Crystal record: K5BrI4 (I4/mmm)

This crystal was built from Na5BrI4 (I4/mmm) by replacing Na by K.

Structure relaxed by r2SCAN in our DFT code. Also run on that structure: the hybrid HSE06 (our DFT code). Relaxed separately: PBEsol (our DFT code).

Computing times, on virtual CPUs of a shared AMD EPYC server
Method | k-points | One run
r2SCAN (our DFT code) | 5×5×5 | 87 s on 1 CPU
PBEsol (our DFT code) | 5×5×5 | 55 s on 1 CPU
mBEEF (VASP) | 5×5×5 | not given
rSCAN (VASP) | 5×5×5 | not given
LC-ωPBE (VASP) | 3×3×3 | not given
HSE06 (our DFT code) | 3×3×3 | 40 s on 2 CPUs
One run is the wall time to compute the 10-atom cell from scratch, at fixed geometry with those k-points, plus any analysis of its bands, orbitals and charges, which differs between methods.

Spin-orbit coupling is left out of the properties listed below, though the crystal holds I. The formation energy's elemental references include the Br2 molecule and the I2 molecule.

{"space_group": "I4/mmm (No. 139)", "abc_angstrom": [4.96, 4.96, 34.971], "angles": [90, 90, 90], "sites": [["K", "2a", 0, 0, 0], ["K", "4e", 0, 0, 0.2], ["K", "4e", 0, 0, 0.4043], ["Br", "2b", 0, 0, 0.5], ["I", "4e", 0, 0, 0.0989], ["I", "4e", 0, 0, 0.3016]]}

Property | Method and value
Band gap (eV) | r2SCAN gives 4.53, HSE06 gives 4.91, PBEsol gives 3.83
Formation energy (eV/atom) | r2SCAN gives −1.869, PBEsol gives −1.666
Volume per atom (Å³) | r2SCAN gives 43.03, PBEsol gives 41.54
Mean static permittivity | PBEsol gives 5.9
Bulk modulus (GPa) | PBEsol gives 13
Harmonic-mean electron mass (m_e) | r2SCAN gives 0.363, PBEsol gives 0.338

In r2SCAN the gap is direct; the valence edge is mainly I p; the conduction edge is mainly K s. LC-ωPBE typically makes a semiconductor's gap 4.5 eV too wide. The hybrid LC-ωPBE in the program VASP disagrees on the band gap, giving 10.63 eV.

At 0 K, r2SCAN finds a vibration that is very soft or unstable, though PBEsol finds no imaginary vibration at the zone centre.